Relaxed structures: ScPd2Ga

Films of ScPd2Ga with (10-10) faces were cut to different thicknesses. Each has the bulk's composition, and bare surfaces. Indices refer to the conventional cell of the ordered crystal (P63/mmc). The in-plane lattice was held at the bulk's, and all atoms relaxed.

ScPd2Ga (P63/mmc), relaxed in PBEsol:
{"group": "P6_3/mmc", "cell": {"a": 4.257, "c": 8.476}, "sites": [["Ga", "2a", 0, 0, 0], ["Pd", "4f", "1/3", "2/3", 0.5852], ["Sc", "2c", "1/3", "2/3", 0.25]]}

The (10-10) surface of ScPd2Ga (P63/mmc), 3.7 Å film, relaxed in r2SCAN:
8
Lattice="4.2777 0 0 0 8.5624 0 0 0 15.458" pbc="T T F"
Pd 0 4.98 6.471
Pd 0 7.863 6.471
Sc 0 2.141 6.933
Ga 2.139 0 7.729
Ga 2.139 4.281 7.729
Sc 0 6.422 8.525
Pd 0 0.699 8.987
Pd 0 3.582 8.987

The (10-10) surface of ScPd2Ga (P63/mmc), 3.7 Å film, relaxed in PBEsol:
8
Lattice="4.2575 0 0 0 8.476 0 0 0 15.458" pbc="T T F"
Pd 0 4.962 6.513
Pd 0 7.752 6.513
Sc 0 2.119 6.869
Ga 2.129 0 7.729
Ga 2.129 4.238 7.729
Sc 0 6.357 8.589
Pd 0 0.724 8.945
Pd 0 3.514 8.945

The (10-10) surface of ScPd2Ga (P63/mmc), 7.4 Å film, relaxed in r2SCAN:
16
Lattice="4.2777 0 0 0 8.5624 0 0 0 19.1451" pbc="T T F"
Pd 0 5.033 6.57
Pd 0 7.811 6.57
Sc 0 2.141 6.819
Ga 2.139 0.016 7.614
Ga 2.139 4.265 7.614
Sc 0 6.422 8.914
Pd 0 0.723 9.011
Pd 0 3.558 9.011
Pd 2.139 5.004 10.134
Pd 2.139 7.84 10.134
Sc 2.139 2.141 10.232
Ga 0 4.297 11.531
Ga 0 8.546 11.531
Sc 2.139 6.422 12.327
Pd 2.139 0.751 12.575
Pd 2.139 3.53 12.575

The (10-10) surface of ScPd2Ga (P63/mmc), 7.4 Å film, relaxed in PBEsol:
16
Lattice="4.2575 0 0 0 8.476 0 0 0 19.1451" pbc="T T F"
Pd 0 4.992 6.589
Pd 0 7.722 6.589
Sc 0 2.119 6.817
Ga 2.129 4.248 7.633
Ga 2.129 8.466 7.633
Sc 0 6.357 8.924
Pd 0 0.717 9.003
Pd 0 3.521 9.003
Pd 2.129 4.955 10.142
Pd 2.129 7.759 10.142
Sc 2.129 2.119 10.221
Ga 0 0.01 11.513
Ga 0 4.228 11.513
Sc 2.129 6.357 12.328
Pd 2.129 0.754 12.556
Pd 2.129 3.484 12.556

The (10-10) surface of ScPd2Ga (P63/mmc), 11.1 Å film, relaxed in r2SCAN:
24
Lattice="4.2777 0 0 0 8.5624 0 0 0 22.8322" pbc="T T F"
Pd 0 5.041 6.559
Pd 0 7.803 6.559
Sc 0 2.141 6.802
Ga 2.139 4.314 7.638
Ga 2.139 8.53 7.638
Sc 0 6.422 8.925
Pd 0 0.728 8.966
Pd 0 3.553 8.966
Sc 2.139 2.141 10.178
Pd 2.139 5.01 10.167
Pd 2.139 7.834 10.167
Ga 0 0 11.416
Ga 0 4.281 11.416
Pd 2.139 0.729 12.666
Pd 2.139 3.553 12.666
Sc 2.139 6.422 12.654
Sc 0 2.141 13.907
Pd 0 5.009 13.866
Pd 0 7.834 13.866
Ga 2.139 0.032 15.194
Ga 2.139 4.249 15.194
Sc 0 6.422 16.03
Pd 0 0.76 16.273
Pd 0 3.521 16.273

The (10-10) surface of ScPd2Ga (P63/mmc), 11.1 Å film, relaxed in PBEsol:
24
Lattice="4.2575 0 0 0 8.476 0 0 0 22.8322" pbc="T T F"
Pd 0 4.999 6.589
Pd 0 7.715 6.589
Sc 0 2.119 6.813
Ga 2.129 4.292 7.666
Ga 2.129 8.422 7.666
Sc 0 6.357 8.941
Pd 0 0.723 8.974
Pd 0 3.515 8.974
Sc 2.129 2.119 10.179
Pd 2.129 4.96 10.178
Pd 2.129 7.754 10.178
Ga 0 0 11.416
Ga 0 4.238 11.416
Pd 2.129 0.722 12.654
Pd 2.129 3.516 12.654
Sc 2.129 6.357 12.654
Sc 0 2.119 13.891
Pd 0 4.961 13.858
Pd 0 7.753 13.858
Ga 2.129 0.054 15.166
Ga 2.129 4.184 15.166
Sc 0 6.357 16.019
Pd 0 0.761 16.243
Pd 0 3.477 16.243
